Computed properties of BaLu2O4 (Fd-3m)

The starting structure is a calculated one from the Open Quantum Materials Database.

How was it computed?
r2SCAN: meta-GGA DFT (VASP), gave the structure
HSE06: hybrid DFT (VASP), at the r2SCAN geometry
PBEsol: plane-wave DFT (VASP), relaxed for itself

Computing times, on virtual CPUs of a shared AMD EPYC server
Method | k-points | One run
r2SCAN (VASP) | 5×5×5 | not given
r2SCAN (GPAW) | 5×5×5 | 33 min on 8 CPUs
PBEsol (VASP) | 5×5×5 | not given
LAK (VASP) | 5×5×5 | not given
TASK (VASP) | 5×5×5 | not given
HSE06 (VASP) | 3×3×3 | not given
One run is the wall time to compute the 14-atom cell from scratch, at fixed geometry with those k-points, plus any analysis of its bands, orbitals and charges, which differs between methods.

Where are the atoms?
The crystal is cubic (Fd-3m). Its primitive cell in fractional coordinates:
a, b, c = 6.934, 6.934, 6.934 Å; α, β, γ = 60°, 60°, 60°
O 0.8962 0.8962 0.8962
O 0.3538 0.3538 0.3538
O 0.9386 0.3538 0.3538
O 0.3114 0.8962 0.8962
O 0.8962 0.8962 0.3114
O 0.3538 0.3538 0.9386
O 0.3538 0.9386 0.3538
O 0.8962 0.3114 0.8962
Ba 0.75 0.75 0.75
Ba 0.5 0.5 0.5
Lu 0.125 0.125 0.125
Lu 0.625 0.125 0.125
Lu 0.125 0.125 0.625
Lu 0.125 0.625 0.125

Ba has 4 O at 2.48 Å; Lu has 6 O at 2.26 Å.

What does the calculation predict?
Property | r2SCAN | HSE06 | PBEsol
Band gap (eV) | 3.37 | 4.44 | 2.78
Formation energy (eV/atom) | −3.574 | n/a | −3.349
Volume per atom (Å³) | 16.84 | n/a | 16.52
Harmonic-mean electron mass (m_e) | 0.402 | n/a | 0.381
Harmonic-mean hole mass (m_e) | 1.43 | n/a | 1.37

In r2SCAN the gap is indirect; the valence edge is mainly O p; the conduction edge is mainly Lu s and O s.

What is known of its stability?
At 0 K, the machine-learned potential MACE-MPA-0 finds no imaginary vibration at the zone centre.